Computed properties of Ba2SnTiSe6 (Pmm2)

This crystal was derived from Ba2ZrTiO6 (Pmm2; itself made from BaTiO3 by substitution) by replacing O by Se, then replacing Zr by Sn.

PBE: plane-wave DFT (VASP), gave the structure
PET-MAD-S 1.6: machine-learned potential, relaxed for itself

Computing times, on virtual CPUs of a shared server
Method | k-points | One run
PBE (VASP) | 6×3×6 | 5.5 min on 1 CPU
r2SCAN (VASP) | 6×3×6 | 4 min on 4 CPUs
PET-MAD-S 1.6 | n/a | under 1 s on 1 CPU
One run is the wall time to compute the 10-atom cell from scratch, at fixed geometry with those k-points, plus any analysis of its bands, orbitals and charges, which differs between methods.

The cell's proportions changed by 26% as it relaxed. A machine-learned potential finds that this structure, once disturbed, distorts and gains at least 48 meV per atom. The density of states is a broadened average over interpolated bands, and can be 20% or more from the value at the Fermi level itself.

{"space_group": "Pmm2 (No. 25)", "abc_angstrom": [4.939, 9.984, 6.33], "angles": [90, 90, 90], "sites": [["Se", "1c", 0.5, 0, 0.9534], ["Se", "2g", 0, 0.2329, 0.9914], ["Se", "1a", 0, 0, 0.474], ["Se", "1d", 0.5, 0.5, 0.0164], ["Se", "1b", 0, 0.5, 0.45], ["Ti", "1a", 0, 0, 0.8488], ["Sn", "1b", 0, 0.5, 0.8525], ["Ba", "2h", 0.5, 0.2431, 0.3511]]}

Formation energy (eV/atom): PBE gives −1.166, PET-MAD-S 1.6 gives −1.402
Volume per atom (Å³): PBE gives 31.21, PET-MAD-S 1.6 gives 29.72
Density of states at E_F (states/eV per atom): PBE gives 0.30

It has no band gap in PBE, and the states at the Fermi level are mainly Se p.

At 0 K, PET-MAD-S 1.6 finds it unstable, with imaginary vibration at the zone centre (down to 55i cm⁻¹).